Relaxed structures from a DFT study of vanadium (V, which isn't a vacancy) on Hf's site in HfO2 (Pca21)

They can include metastable forms and reference structures, such as a clean host or a free molecule. Learned potentials proposed many of the starting structures, and made any amorphous part.

A periodic cell (Hf31O64V, charge +1), relaxed in r2SCAN:
96
Lattice="10.4923 0 0 5.2462 -10.0601 0 5.2462 0 -10.1175" pbc="T T T"
Hf 15.908 -8.872 -10.092
Hf 13.301 -6.188 -10.087
Hf 10.671 -3.874 -10.11
Hf 15.9 -3.847 -10.113
Hf 8.046 -1.202 -10.063
V 10.79 -8.779 -9.99
Hf 18.471 -6.216 -10.049
O 19.969 -9.807 -9.029
O 14.599 -9.894 -8.844
O 11.922 -5.215 -8.821
O 17.166 -5.206 -8.837
O 9.3 -4.842 -8.841
O 14.541 -4.831 -8.835
O 6.745 -0.163 -8.816
O 11.988 -0.14 -8.829
O 11.21 -7.889 -8.419
O 11.238 -2.829 -8.354
O 16.464 -7.842 -8.32
O 8.597 -7.184 -8.284
O 13.833 -7.207 -8.306
O 5.987 -2.832 -8.329
O 8.615 -2.181 -8.301
O 13.855 -2.127 -8.307
Hf 13.004 -8.898 -7.564
Hf 18.193 -8.835 -7.557
Hf 10.324 -6.161 -7.55
Hf 15.561 -6.191 -7.552
Hf 7.704 -3.84 -7.562
Hf 12.959 -3.817 -7.567
Hf 10.368 -1.177 -7.563
Hf 5.114 -1.14 -7.63
O 9.093 -9.861 -6.392
O 14.341 -9.874 -6.328
O 6.448 -5.202 -6.311
O 11.695 -5.185 -6.3
O 9.081 -4.848 -6.319
O 14.311 -4.838 -6.306
O 6.468 -0.174 -6.323
O 11.71 -0.171 -6.286
O 7.158 -7.874 -5.782
O 12.389 -7.856 -5.828
O 9.78 -7.213 -5.795
O 15.025 -7.21 -5.771
O 7.164 -2.852 -5.783
O 12.402 -2.824 -5.793
O 4.546 -2.151 -5.806
O 9.791 -2.179 -5.799
Hf 10.663 -8.891 -5.058
Hf 5.407 -3.819 -5.055
Hf 8.05 -1.174 -5.054
Hf 13.3 -1.156 -5.057
Hf 15.91 -8.883 -5.028
Hf 8.045 -6.204 -5.045
Hf 13.28 -6.203 -5.04
Hf 10.67 -3.828 -5.015
O 9.276 -9.868 -3.81
O 14.53 -9.875 -3.824
O 6.651 -5.224 -3.785
O 11.923 -5.215 -3.772
O 9.287 -4.866 -3.793
O 14.541 -4.84 -3.786
O 6.653 -0.203 -3.794
O 11.912 -0.202 -3.718
O 5.954 -7.872 -3.251
O 11.182 -7.874 -3.281
O 5.953 -2.858 -3.251
O 3.33 -2.204 -3.291
O 8.595 -2.217 -3.301
O 8.552 -7.212 -3.235
O 13.839 -7.218 -3.236
O 11.199 -2.864 -3.224
Hf 5.089 -6.186 -2.581
Hf 7.662 -8.868 -2.477
Hf 12.915 -8.899 -2.537
Hf 10.315 -6.21 -2.521
Hf 7.7 -3.856 -2.534
Hf 12.939 -3.857 -2.506
Hf 5.04 -1.185 -2.529
Hf 10.272 -1.153 -2.487
O 8.86 -0.002 -1.401
O 8.977 -9.937 -1.26
O 9.06 -4.85 -1.257
O 6.43 -5.277 -1.242
O 11.676 -5.214 -1.24
O 3.819 -5.008 -1.242
O 6.332 -0.172 -1.241
O 1.001 -0.014 -1.138
O 4.505 -2.251 -0.755
O 12.432 -7.878 -0.729
O 9.77 -7.226 -0.738
O 7.151 -2.873 -0.749
O 1.903 -2.827 -0.743
O 9.771 -2.206 -0.723
O 7.18 -7.914 -0.622
O 4.625 -7.524 -0.627
Hf 8.015 -1.196 -0.013

A periodic cell (Hf31O64V, charge -1, atomic moments summing to 1.9 μB), relaxed in r2SCAN:
96
Lattice="10.4923 0 0 5.2462 -10.0601 0 5.2462 0 -10.1175" pbc="T T T"
Hf 15.903 -8.888 -10.115
Hf 13.267 -6.219 -10.109
Hf 18.571 -6.244 -10.101
Hf 15.916 -3.866 -10.105
Hf 10.665 -3.842 -10.105
Hf 8.013 -1.155 -10.115
Hf 13.31 -1.152 -10.116
V 10.727 -8.882 -10.05
O 14.515 -9.87 -8.859
O 19.772 -9.845 -8.874
O 11.896 -0.194 -8.857
O 11.919 -5.206 -8.844
O 17.163 -5.223 -8.847
O 9.3 -4.842 -8.839
O 14.537 -4.84 -8.841
O 6.642 -0.199 -8.839
O 11.213 -7.876 -8.341
O 16.444 -7.891 -8.31
O 8.567 -7.186 -8.272
O 13.826 -7.205 -8.31
O 5.951 -2.857 -8.303
O 11.198 -2.853 -8.297
O 8.569 -2.174 -8.306
O 13.823 -2.164 -8.301
Hf 12.921 -8.885 -7.6
Hf 18.202 -8.896 -7.603
Hf 10.33 -6.215 -7.583
Hf 15.57 -6.207 -7.585
Hf 7.695 -3.859 -7.579
Hf 12.949 -3.848 -7.576
Hf 10.311 -1.169 -7.59
Hf 5.071 -1.145 -7.613
O 9.08 -9.871 -6.328
O 14.32 -9.873 -6.334
O 6.446 -5.218 -6.314
O 11.698 -5.213 -6.317
O 9.072 -4.842 -6.31
O 14.32 -4.843 -6.311
O 6.45 -0.185 -6.318
O 11.707 -0.195 -6.327
O 7.174 -7.888 -5.789
O 12.408 -7.878 -5.791
O 9.798 -7.204 -5.772
O 15.034 -7.21 -5.786
O 7.169 -2.858 -5.771
O 12.416 -2.857 -5.768
O 4.545 -2.174 -5.776
O 9.793 -2.174 -5.785
Hf 15.922 -8.889 -5.068
Hf 8.051 -1.174 -5.053
Hf 10.669 -8.886 -5.044
Hf 8.043 -6.21 -5.046
Hf 13.299 -6.208 -5.045
Hf 5.42 -3.855 -5.038
Hf 10.667 -3.851 -5.043
Hf 13.301 -1.174 -5.05
O 9.294 -9.882 -3.795
O 14.546 -9.872 -3.808
O 6.685 -5.208 -3.783
O 11.919 -5.217 -3.791
O 14.549 -4.859 -3.772
O 9.301 -4.849 -3.784
O 6.677 -0.185 -3.79
O 11.912 -0.19 -3.784
O 5.954 -7.874 -3.289
O 8.584 -2.178 -3.259
O 11.198 -7.886 -3.248
O 8.577 -7.212 -3.248
O 13.818 -7.214 -3.249
O 11.199 -2.855 -3.236
O 5.954 -2.848 -3.245
O 3.33 -2.183 -3.248
Hf 7.658 -8.874 -2.492
Hf 12.958 -8.896 -2.512
Hf 5.076 -6.246 -2.471
Hf 10.319 -6.211 -2.517
Hf 12.942 -3.863 -2.513
Hf 7.701 -3.846 -2.513
Hf 5.069 -1.172 -2.52
Hf 10.325 -1.147 -2.493
O 9.068 -9.871 -1.266
O 14.29 -9.918 -1.299
O 6.443 -5.197 -1.254
O 11.695 -5.223 -1.261
O 9.064 -4.854 -1.256
O 6.435 -0.184 -1.263
O 3.825 -4.857 -1.245
O 1.206 -0.173 -1.234
O 7.141 -7.859 -0.747
O 12.398 -7.895 -0.713
O 4.539 -7.247 -0.7
O 9.778 -7.209 -0.718
O 1.919 -2.858 -0.716
O 7.16 -2.842 -0.716
O 4.528 -2.172 -0.719
O 9.787 -2.194 -0.715

A periodic cell (Hf31O64V, charge -3), relaxed in r2SCAN:
96
Lattice="10.4923 0 0 5.2462 -10.0601 0 5.2462 0 -10.1175" pbc="T T T"
Hf 15.896 -3.882 -10.113
Hf 10.658 -3.823 -10.11
Hf 13.152 -6.344 -9.996
V 10.918 -8.36 -9.668
O 14.52 -9.856 -8.902
O 19.765 -9.797 -8.91
O 9.275 -4.8 -8.873
O 11.894 -0.173 -8.9
O 6.64 -0.111 -8.897
O 17.158 -5.213 -8.843
O 11.923 -5.128 -8.794
O 14.542 -4.826 -8.822
O 16.427 -7.884 -8.304
O 8.566 -7.16 -8.285
O 5.96 -2.823 -8.315
O 11.214 -2.816 -8.312
O 8.564 -2.143 -8.304
O 13.841 -2.132 -8.305
O 13.784 -7.128 -8.149
Hf 18.225 -8.89 -7.652
Hf 5.098 -1.074 -7.677
Hf 12.902 -8.873 -7.572
O 11.02 -8.108 -7.623
Hf 10.358 -6.214 -7.583
Hf 15.589 -6.178 -7.571
Hf 7.706 -3.838 -7.597
Hf 12.983 -3.82 -7.57
Hf 10.312 -1.147 -7.627
O 9.109 -9.855 -6.362
O 14.371 -9.871 -6.369
O 11.745 -0.194 -6.398
O 6.464 -5.204 -6.311
O 11.74 -5.231 -6.294
O 9.093 -4.835 -6.338
O 14.35 -4.808 -6.3
O 6.517 -0.266 -6.321
O 7.198 -7.888 -5.815
O 15.074 -7.167 -5.756
O 7.191 -2.88 -5.763
O 12.419 -2.856 -5.766
O 4.559 -2.161 -5.803
O 9.813 -2.175 -5.806
O 12.519 -7.955 -5.578
O 9.8 -7.118 -5.628
Hf 10.695 -8.852 -5.12
Hf 15.928 -8.896 -5.123
Hf 8.068 -1.175 -5.071
Hf 13.323 -1.162 -5.098
Hf 8.043 -6.205 -5.036
Hf 13.32 -6.189 -5.022
Hf 10.672 -3.864 -5.041
Hf 5.429 -3.833 -5.04
O 14.542 -9.865 -3.861
O 11.897 -0.178 -3.901
O 9.293 -9.876 -3.849
O 6.685 -5.2 -3.765
O 11.922 -5.21 -3.777
O 9.298 -4.853 -3.785
O 14.56 -4.854 -3.778
O 6.665 -0.197 -3.809
O 5.935 -7.891 -3.339
O 3.326 -2.176 -3.28
O 8.584 -2.216 -3.301
O 11.149 -7.908 -3.203
O 8.535 -7.203 -3.212
O 13.812 -7.176 -3.201
O 11.193 -2.861 -3.24
O 5.945 -2.842 -3.241
Hf 7.627 -8.933 -2.557
Hf 5.072 -1.146 -2.553
Hf 12.939 -8.888 -2.548
Hf 5.09 -6.255 -2.476
Hf 10.265 -6.227 -2.489
Hf 7.714 -3.859 -2.491
Hf 12.936 -3.848 -2.51
Hf 10.316 -1.138 -2.504
O 14.192 -10.025 -1.421
O 1.363 -0.383 -1.418
O 9.09 -9.828 -1.3
O 11.683 -5.244 -1.258
O 3.821 -4.837 -1.27
O 6.405 -0.172 -1.287
O 6.42 -5.193 -1.224
O 9.055 -4.847 -1.25
O 7.053 -7.88 -0.873
O 12.4 -7.887 -0.713
O 4.524 -7.211 -0.728
O 1.938 -2.916 -0.678
O 7.155 -2.818 -0.727
O 4.515 -2.154 -0.743
O 9.796 -2.199 -0.72
O 9.725 -7.202 -0.647
Hf 10.653 -8.886 -0.027
Hf 13.325 -6.211 -0.005
Hf 2.741 -1.124 -0.047
Hf 8.071 -1.123 -0.023

A periodic cell (Hf31O64V, charge -3, atomic moments summing to 1.9 μB), relaxed in r2SCAN:
96
Lattice="10.4923 0 0 5.2462 -10.0601 0 5.2462 0 -10.1175" pbc="T T T"
Hf 18.578 -6.235 -10.112
Hf 15.929 -3.868 -10.104
Hf 13.297 -1.153 -10.111
V 10.851 -8.803 -9.921
O 14.511 -9.874 -8.883
O 19.737 -9.876 -8.87
O 9.277 -4.825 -8.852
O 14.526 -4.842 -8.857
O 11.884 -0.193 -8.865
O 11.895 -5.235 -8.842
O 17.148 -5.233 -8.836
O 6.66 -0.248 -8.793
O 16.439 -7.9 -8.303
O 8.559 -7.173 -8.267
O 13.823 -7.205 -8.32
O 5.942 -2.874 -8.301
O 11.198 -2.859 -8.311
O 8.574 -2.178 -8.314
O 13.819 -2.181 -8.288
O 11.191 -7.882 -8.088
Hf 12.914 -8.884 -7.578
Hf 18.217 -8.904 -7.623
Hf 10.312 -6.186 -7.555
Hf 15.569 -6.205 -7.594
Hf 12.943 -3.863 -7.578
Hf 7.685 -3.844 -7.587
Hf 10.312 -1.166 -7.613
Hf 5.07 -1.137 -7.622
O 14.339 -9.883 -6.351
O 9.102 -9.852 -6.329
O 6.449 -5.226 -6.31
O 11.708 -5.229 -6.294
O 9.068 -4.832 -6.314
O 14.328 -4.846 -6.321
O 6.461 -0.197 -6.29
O 11.732 -0.222 -6.346
O 7.183 -7.896 -5.797
O 15.037 -7.206 -5.791
O 7.166 -2.859 -5.775
O 12.414 -2.865 -5.771
O 4.545 -2.17 -5.772
O 9.791 -2.179 -5.808
O 12.445 -7.908 -5.7
O 9.796 -7.179 -5.725
Hf 10.674 -8.875 -5.051
Hf 15.933 -8.9 -5.091
Hf 8.051 -1.169 -5.064
Hf 13.3 -1.168 -5.062
Hf 8.035 -6.21 -5.043
Hf 13.304 -6.202 -5.029
Hf 5.417 -3.859 -5.042
Hf 10.671 -3.837 -5.035
O 9.285 -9.878 -3.807
O 14.542 -9.867 -3.84
O 6.684 -5.206 -3.782
O 11.919 -5.208 -3.781
O 14.546 -4.859 -3.783
O 9.3 -4.849 -3.795
O 6.668 -0.202 -3.78
O 11.898 -0.179 -3.823
O 5.95 -7.875 -3.308
O 5.946 -2.848 -3.252
O 3.318 -2.17 -3.253
O 8.589 -2.2 -3.299
O 11.179 -7.893 -3.232
O 8.571 -7.204 -3.244
O 13.81 -7.203 -3.23
O 11.192 -2.852 -3.237
Hf 7.649 -8.882 -2.505
Hf 12.944 -8.903 -2.515
Hf 5.069 -6.257 -2.452
Hf 10.321 -6.201 -2.525
Hf 7.697 -3.839 -2.53
Hf 12.94 -3.848 -2.504
Hf 5.066 -1.161 -2.523
Hf 10.323 -1.132 -2.492
O 14.189 -10.035 -1.388
O 9.078 -9.84 -1.276
O 11.716 -5.251 -1.254
O 6.45 -5.181 -1.255
O 3.835 -4.818 -1.256
O 9.07 -4.844 -1.276
O 1.264 -0.252 -1.301
O 6.401 -0.189 -1.249
O 7.198 -7.82 -0.789
O 12.411 -7.912 -0.706
O 4.529 -7.179 -0.714
O 9.806 -7.18 -0.713
O 1.926 -2.88 -0.703
O 7.152 -2.839 -0.734
O 4.52 -2.167 -0.732
O 9.788 -2.208 -0.712
Hf 10.652 -8.88 -0.007
Hf 8.031 -6.194 -0.008
Hf 5.408 -3.837 0.001
Hf 2.752 -1.133 -0.021

A periodic cell (Hf31O64V, charge -2, atomic moments summing to 2.7 μB), relaxed in r2SCAN:
96
Lattice="10.4923 0 0 5.2462 -10.0601 0 5.2462 0 -10.1175" pbc="T T T"
Hf 18.583 -6.244 -10.113
Hf 15.92 -3.87 -10.107
Hf 13.299 -1.154 -10.113
V 10.839 -8.8 -9.93
O 14.513 -9.874 -8.872
O 19.738 -9.878 -8.867
O 11.88 -0.199 -8.869
O 11.906 -5.219 -8.847
O 17.153 -5.229 -8.848
O 9.283 -4.828 -8.848
O 14.532 -4.839 -8.844
O 6.671 -0.225 -8.805
O 16.444 -7.9 -8.303
O 8.561 -7.176 -8.269
O 13.826 -7.206 -8.317
O 5.947 -2.864 -8.3
O 11.203 -2.86 -8.306
O 8.576 -2.18 -8.306
O 13.825 -2.184 -8.289
O 11.2 -7.875 -8.091
Hf 12.921 -8.882 -7.577
Hf 18.219 -8.907 -7.629
Hf 10.312 -6.192 -7.558
Hf 15.574 -6.208 -7.594
Hf 7.69 -3.856 -7.589
Hf 12.946 -3.859 -7.578
Hf 10.308 -1.172 -7.608
Hf 5.074 -1.13 -7.629
O 11.718 -0.2 -6.354
O 9.09 -9.863 -6.329
O 14.336 -9.88 -6.345
O 6.442 -5.219 -6.319
O 11.699 -5.21 -6.306
O 9.063 -4.837 -6.308
O 14.323 -4.844 -6.318
O 6.456 -0.195 -6.302
O 7.182 -7.894 -5.795
O 15.039 -7.206 -5.793
O 7.165 -2.86 -5.776
O 12.415 -2.859 -5.767
O 4.543 -2.171 -5.777
O 9.796 -2.174 -5.796
O 12.447 -7.91 -5.702
O 9.798 -7.179 -5.723
Hf 10.672 -8.88 -5.05
Hf 15.927 -8.897 -5.088
Hf 8.051 -1.174 -5.058
Hf 13.299 -1.168 -5.062
Hf 8.035 -6.215 -5.037
Hf 13.305 -6.206 -5.033
Hf 5.418 -3.854 -5.043
Hf 10.662 -3.843 -5.032
O 9.288 -9.882 -3.804
O 14.545 -9.866 -3.834
O 6.69 -5.192 -3.792
O 11.92 -5.214 -3.789
O 9.304 -4.853 -3.786
O 14.549 -4.856 -3.78
O 6.671 -0.196 -3.786
O 11.902 -0.18 -3.829
O 5.953 -7.871 -3.305
O 3.322 -2.177 -3.252
O 8.589 -2.203 -3.297
O 11.182 -7.895 -3.234
O 8.572 -7.208 -3.239
O 13.813 -7.204 -3.238
O 11.196 -2.856 -3.234
O 5.947 -2.845 -3.247
Hf 7.649 -8.888 -2.498
Hf 12.949 -8.903 -2.517
Hf 5.071 -6.256 -2.457
Hf 10.319 -6.212 -2.521
Hf 12.941 -3.857 -2.512
Hf 7.702 -3.844 -2.524
Hf 5.066 -1.162 -2.524
Hf 10.322 -1.135 -2.486
O 14.185 -10.033 -1.384
O 9.072 -9.853 -1.272
O 6.447 -5.183 -1.261
O 11.701 -5.225 -1.27
O 3.826 -4.82 -1.256
O 9.068 -4.845 -1.266
O 1.263 -0.256 -1.304
O 6.392 -0.173 -1.263
O 7.201 -7.829 -0.779
O 12.407 -7.906 -0.706
O 4.525 -7.176 -0.724
O 9.809 -7.18 -0.706
O 1.925 -2.881 -0.698
O 7.151 -2.84 -0.728
O 4.521 -2.165 -0.722
O 9.788 -2.21 -0.711
Hf 10.645 -8.883 -0.004
Hf 8.028 -6.204 -0.005
Hf 5.406 -3.843 0.001
Hf 2.749 -1.14 -0.016

A periodic cell (Hf31O64V, atomic moments summing to 1 μB), relaxed in r2SCAN:
96
Lattice="10.4923 0 0 5.2462 -10.0601 0 5.2462 0 -10.1175" pbc="T T T"
Hf 15.899 -8.881 -10.107
Hf 13.302 -6.184 -10.083
Hf 18.504 -6.229 -10.059
Hf 10.671 -3.859 -10.106
Hf 15.909 -3.848 -10.108
Hf 8.01 -1.167 -10.1
V 10.83 -8.731 -10.028
O 14.546 -9.874 -8.858
O 19.828 -9.822 -8.947
O 11.922 -0.176 -8.853
O 6.681 -0.133 -8.85
O 11.93 -5.201 -8.829
O 17.172 -5.207 -8.839
O 9.302 -4.839 -8.842
O 14.55 -4.838 -8.836
O 11.217 -7.867 -8.311
O 16.464 -7.868 -8.321
O 8.573 -7.171 -8.264
O 13.842 -7.198 -8.294
O 5.973 -2.824 -8.327
O 11.212 -2.843 -8.327
O 8.58 -2.163 -8.311
O 13.835 -2.151 -8.302
Hf 12.963 -8.879 -7.575
Hf 18.219 -8.884 -7.609
Hf 10.326 -6.186 -7.557
Hf 15.576 -6.206 -7.561
Hf 7.704 -3.837 -7.569
Hf 12.953 -3.83 -7.564
Hf 10.335 -1.168 -7.589
Hf 5.08 -1.116 -7.645
O 9.093 -9.862 -6.354
O 14.342 -9.868 -6.338
O 6.448 -5.204 -6.311
O 11.696 -5.203 -6.299
O 9.072 -4.842 -6.311
O 14.315 -4.843 -6.308
O 6.465 -0.184 -6.334
O 11.719 -0.19 -6.321
O 7.174 -7.888 -5.789
O 12.414 -7.88 -5.778
O 9.795 -7.201 -5.764
O 15.04 -7.205 -5.764
O 7.165 -2.854 -5.777
O 12.406 -2.847 -5.775
O 4.541 -2.161 -5.804
O 9.792 -2.179 -5.806
Hf 10.668 -8.893 -5.056
Hf 15.927 -8.893 -5.057
Hf 5.412 -3.827 -5.059
Hf 8.056 -1.171 -5.063
Hf 13.301 -1.169 -5.064
Hf 8.044 -6.216 -5.046
Hf 13.289 -6.205 -5.036
Hf 10.663 -3.838 -5.024
O 9.28 -9.876 -3.801
O 14.539 -9.875 -3.83
O 6.657 -5.226 -3.781
O 11.921 -5.219 -3.775
O 9.29 -4.864 -3.787
O 14.546 -4.847 -3.784
O 6.66 -0.204 -3.801
O 11.913 -0.201 -3.767
O 5.955 -7.881 -3.255
O 11.18 -7.885 -3.261
O 3.326 -2.197 -3.275
O 8.59 -2.211 -3.3
O 8.553 -7.212 -3.227
O 13.834 -7.21 -3.219
O 5.948 -2.863 -3.248
O 11.197 -2.864 -3.226
Hf 5.092 -6.199 -2.558
Hf 7.666 -8.895 -2.503
Hf 12.926 -8.904 -2.534
Hf 10.313 -6.214 -2.517
Hf 12.938 -3.862 -2.507
Hf 7.702 -3.85 -2.527
Hf 5.052 -1.187 -2.524
Hf 10.293 -1.148 -2.488
O 14.153 -10.034 -1.39
O 9.018 -9.906 -1.265
O 9.061 -4.847 -1.254
O 6.364 -0.171 -1.258
O 6.435 -5.267 -1.238
O 11.682 -5.221 -1.243
O 3.825 -4.968 -1.246
O 1.109 -0.096 -1.2
O 12.424 -7.887 -0.721
O 9.773 -7.214 -0.724
O 7.15 -2.863 -0.743
O 1.915 -2.847 -0.734
O 4.507 -2.219 -0.741
O 9.776 -2.206 -0.721
O 7.184 -7.911 -0.64
O 4.602 -7.429 -0.608
Hf 8.036 -1.167 -0.005

A periodic cell (Hf63O128V, charge +1), relaxed in r2SCAN:
192
Lattice="0 10.0601 10.1175 0 10.0601 -10.1175 -10.4923 10.0601 0" pbc="T T T"
O -1.019 10.31 -9.034
O -3.83 14.901 -8.846
O -6.452 15.27 -8.841
O -9.005 19.95 -8.809
O -1.909 12.929 -8.281
O -7.142 17.934 -8.295
Hf -0.133 8.914 -7.631
Hf -2.813 11.274 -7.56
Hf -5.435 13.918 -7.559
Hf -8.041 16.25 -7.574
O -1.402 10.253 -6.403
O -4.042 14.902 -6.317
O -6.671 15.268 -6.308
O -9.275 19.939 -6.317
O -0.696 7.902 -5.799
O -3.343 12.231 -5.774
O -5.961 12.912 -5.759
O -0.713 12.9 -5.798
O -8.575 17.261 -5.775
O -3.337 17.265 -5.784
O -5.952 17.94 -5.765
O -8.597 22.317 -5.82
Hf -2.442 8.892 -5.078
Hf -10.328 16.29 -5.065
Hf -10.315 21.291 -5.057
Hf -5.09 11.221 -5.032
Hf -7.703 13.904 -5.039
Hf -2.454 13.911 -5.045
Hf -5.077 16.259 -5.04
Hf -7.698 18.936 -5.042
O -1.199 5.223 -3.787
O -3.835 9.86 -3.794
O -6.46 10.248 -3.768
O -1.214 10.237 -3.828
O -9.095 14.892 -3.782
O -3.831 14.896 -3.789
O -6.462 15.264 -3.784
O -1.21 15.253 -3.795
O -9.083 19.926 -3.789
O -3.836 19.917 -3.791
O -6.46 20.299 -3.783
O -9.077 24.96 -3.785
O -1.921 7.868 -3.274
O -1.919 12.899 -3.254
O -1.906 17.91 -3.295
O -9.791 22.288 -3.26
O -7.175 22.968 -3.252
O -4.548 12.228 -3.238
O -7.186 12.909 -3.214
O -9.786 17.253 -3.244
O -4.547 17.255 -3.244
O -7.175 17.931 -3.244
Hf -0.15 3.873 -2.586
Hf -2.79 6.196 -2.504
Hf -5.429 8.874 -2.513
Hf -0.187 8.874 -2.536
Hf -8.071 11.247 -2.472
Hf -2.807 11.225 -2.527
Hf -5.425 13.907 -2.516
Hf -0.175 13.905 -2.519
Hf -8.041 16.261 -2.519
Hf -2.797 16.259 -2.528
Hf -5.43 18.94 -2.513
Hf -8.049 21.286 -2.515
O -1.616 20.123 -1.401
O -4.062 9.871 -1.256
O -1.431 10.22 -1.28
O -4.051 14.894 -1.257
O -6.668 15.269 -1.255
O -1.428 15.259 -1.264
O -9.312 19.914 -1.254
O -9.292 24.969 -1.256
O -1.418 5.046 -1.247
O -6.722 10.207 -1.243
O -9.304 14.844 -1.24
O -4.134 19.955 -1.25
O -6.71 20.292 -1.248
O -0.73 7.824 -0.754
O -3.32 7.176 -0.708
O -5.946 7.879 -0.701
O -3.331 12.228 -0.716
O -5.969 12.895 -0.718
O -0.714 12.903 -0.717
O -8.58 17.233 -0.711
O -3.346 17.271 -0.743
O -5.975 17.928 -0.716
O -0.723 17.907 -0.718
O -8.587 22.296 -0.72
O -3.306 22.295 -0.716
O -5.958 22.97 -0.723
O -8.596 27.376 -0.748
O -0.617 2.53 -0.617
O -8.56 12.199 -0.607
Hf -5.088 6.199 0.008
Hf -2.451 8.872 0.004
Hf -5.067 11.234 0.021
Hf -7.677 13.928 0.036
Hf -2.457 13.913 0.011
Hf -10.315 16.254 0.02
Hf -5.074 16.262 0.004
Hf -7.704 18.929 0.018
Hf -2.473 18.936 -0.014
Hf -10.319 21.289 0.01
Hf -5.094 21.294 0.015
Hf -7.702 23.97 0.01
Hf -10.324 26.319 0.004
Hf -2.519 3.842 0.064
Hf -7.69 8.867 0.058
V -10.194 11.336 0.132
O -1.206 5.208 1.27
O -3.809 9.869 1.27
O -6.41 10.238 1.291
O -1.2 10.234 1.251
O -9.079 14.889 1.291
O -3.82 14.92 1.275
O -6.447 15.273 1.274
O -1.203 15.29 1.273
O -9.066 19.932 1.285
O -3.773 19.977 1.272
O -6.431 20.291 1.278
O -9.074 24.959 1.272
O -9.779 12.218 1.711
O -4.532 7.197 1.812
O -1.907 7.88 1.804
O -4.53 12.243 1.81
O -7.159 12.918 1.828
O -1.91 12.918 1.816
O -9.78 17.261 1.801
O -4.516 17.29 1.791
O -7.156 17.937 1.826
O -1.892 17.998 1.818
O -9.786 22.289 1.821
O -4.535 22.323 1.807
O -7.161 22.964 1.814
O -9.759 27.338 1.796
Hf -2.798 6.219 2.549
Hf -0.167 8.887 2.537
Hf -2.787 11.233 2.538
Hf -0.17 13.914 2.543
Hf -2.781 16.29 2.537
Hf -0.183 3.889 2.562
Hf -5.39 8.872 2.554
Hf -7.978 11.217 2.558
Hf -5.406 13.922 2.553
Hf -8.042 16.272 2.56
Hf -5.415 18.94 2.555
Hf -8.04 21.292 2.552
O -1.415 5.205 3.791
O -4.031 9.879 3.798
O -6.652 10.237 3.81
O -1.407 10.248 3.776
O -9.298 14.919 3.812
O -4.035 14.913 3.803
O -6.663 15.275 3.803
O -1.419 15.279 3.802
O -9.286 19.926 3.831
O -4.042 19.941 3.8
O -6.664 20.304 3.812
O -9.289 24.968 3.804
O -0.713 7.876 4.316
O -3.329 12.236 4.347
O -5.96 12.905 4.34
O -3.334 17.276 4.333
O -8.575 22.291 4.345
O -0.704 12.919 4.357
O -8.575 17.27 4.354
O -5.953 17.947 4.354
Hf -2.442 8.888 5.059
Hf -5.074 11.23 5.077
Hf -7.701 13.919 5.07
Hf -2.453 13.915 5.072
Hf -10.324 16.285 5.096
Hf -5.07 16.267 5.079
Hf -7.703 18.953 5.094
Hf -10.321 21.295 5.077
O -1.205 10.245 6.29
O -3.818 14.904 6.338
O -6.451 15.269 6.327
O -9.076 19.918 6.41
O -4.555 12.241 6.859
O -1.895 12.911 6.896
O -4.533 17.249 6.893
O -9.794 17.264 6.88
O -7.148 17.928 6.866
O -9.777 22.305 6.872
Hf -0.226 8.902 7.633
Hf -2.816 11.222 7.584
Hf -5.43 13.912 7.597
Hf -8.056 16.267 7.593
O -4.06 14.898 8.867
O -6.68 15.278 8.862
O -9.478 20.108 8.982
